Relaxed structures: NbTaS2Se2

In NbTaS2Se2, one S atom in 8 (next to 3 Ta) was replaced by Cl or As. All runs used one cell of 24 atoms, in which the atoms and the lattice relaxed.

Cl substituting for S (next to 3 Ta) in NbTaS2Se2 (P3m1), 1 in 8, relaxed in PBE+D3(BJ) (VASP):
{"group": "P3m1", "cell": {"a": 6.723, "c": 12.371}, "sites": [["Cl", "1a", 0, 0, 0.8867], ["Nb", "1a", 0, 0, 0.2373], ["Nb", "3d", 0.5008, 0.0017, 0.2385], ["S", "1c", "2/3", "1/3", 0.1158], ["S", "3d", 0.1673, 0.3346, 0.1165], ["S", "3d", 0.5023, 0.0046, 0.885], ["Se", "1a", 0, 0, 0.631], ["Se", "1c", "2/3", "1/3", 0.3789], ["Se", "3d", 0.1664, 0.3327, 0.3781], ["Se", "3d", 0.5001, 0.0001, 0.6188], ["Ta", "1c", "2/3", "1/3", 0.759], ["Ta", "3d", 0.1767, 0.3534, 0.7602]]}

As substituting for S (next to 3 Ta) in NbTaS2Se2 (P3m1), 1 in 8, relaxed in PBE+D3(BJ) (VASP):
{"group": "P3m1", "cell": {"a": 6.786, "c": 12.069}, "sites": [["As", "1a", 0, 0, 0.8919], ["Nb", "1a", 0, 0, 0.2341], ["Nb", "3d", 0.0034, 0.5017, 0.2338], ["S", "1c", "2/3", "1/3", 0.1122], ["S", "3d", 0.1666, 0.3332, 0.1102], ["S", "3d", 0.5028, 0.0056, 0.8899], ["Se", "1a", 0, 0, 0.6323], ["Se", "1c", "2/3", "1/3", 0.3752], ["Se", "3d", 0.1661, 0.3321, 0.3771], ["Se", "3d", 0.5007, 0.0014, 0.6194], ["Ta", "1c", "2/3", "1/3", 0.7628], ["Ta", "3d", 0.1764, 0.3527, 0.7667]]}
